Relaxed structures: InGaAlAs3

The amount of Si in InGaAlAs3 was varied, by putting it in place of one Al atom in cells of 54 and 24 atoms. In each cell the atoms and the lattice relaxed.

Si substituting for Al in InGaAlAs3 (P3m1), 11.1% Si, relaxed in PBEsol (VASP):
{"group": "R3m", "cell": {"a": 12.356, "c": 30.19}, "sites": [["Al", "3a", 0, 0, 0.252], ["Al", "3a", 0, 0, 0.5854], ["Al", "18c", 0.0005, 0.3324, 0.5856], ["As", "3a", 0, 0, 0.3336], ["As", "3a", 0, 0, 0.6669], ["As", "3a", 0, 0, 0.9993], ["As", "9b", 0.109, 0.2179, 0.8938], ["As", "9b", 0.1109, 0.2218, 0.5599], ["As", "9b", 0.111, 0.222, 0.2265], ["As", "9b", 0.2218, 0.4436, 0.4397], ["As", "9b", 0.2219, 0.1109, 0.1063], ["As", "9b", 0.2221, 0.4443, 0.1065], ["As", "18c", 0.0004, 0.3341, 0.0003], ["Ga", "9b", 0.2209, 0.4419, 0.6915], ["Ga", "9b", 0.2217, 0.1108, 0.3589], ["Ga", "9b", 0.2218, 0.1109, 0.692], ["In", "9b", 0.1106, 0.2213, 0.8055], ["In", "9b", 0.1108, 0.2215, 0.4726], ["In", "9b", 0.1111, 0.2222, 0.1393], ["Si", "3a", 0, 0, 0.9192]]}

Si substituting for Al in InGaAlAs3 (P3m1), 25% Si, spin-polarized, relaxed in PBEsol (VASP):
{"group": "P3m1", "cell": {"a": 8.251, "c": 10.037}, "sites": [["Al", "3d", 0.5015, 0.0029, 0.2422], ["As", "1a", 0, 0, 0.0053], ["As", "1b", "1/3", "2/3", 0.6751], ["As", "1c", "2/3", "1/3", 0.3223], ["As", "3d", 0.0017, 0.5008, 0.9983], ["As", "3d", 0.1645, 0.329, 0.3171], ["As", "3d", 0.3318, 0.1659, 0.6828], ["Ga", "1b", "1/3", "2/3", 0.92], ["Ga", "3d", 0.3352, 0.1676, 0.9271], ["In", "1c", "2/3", "1/3", 0.5863], ["In", "3d", 0.1652, 0.3304, 0.5814], ["Si", "1a", 0, 0, 0.2441]]}
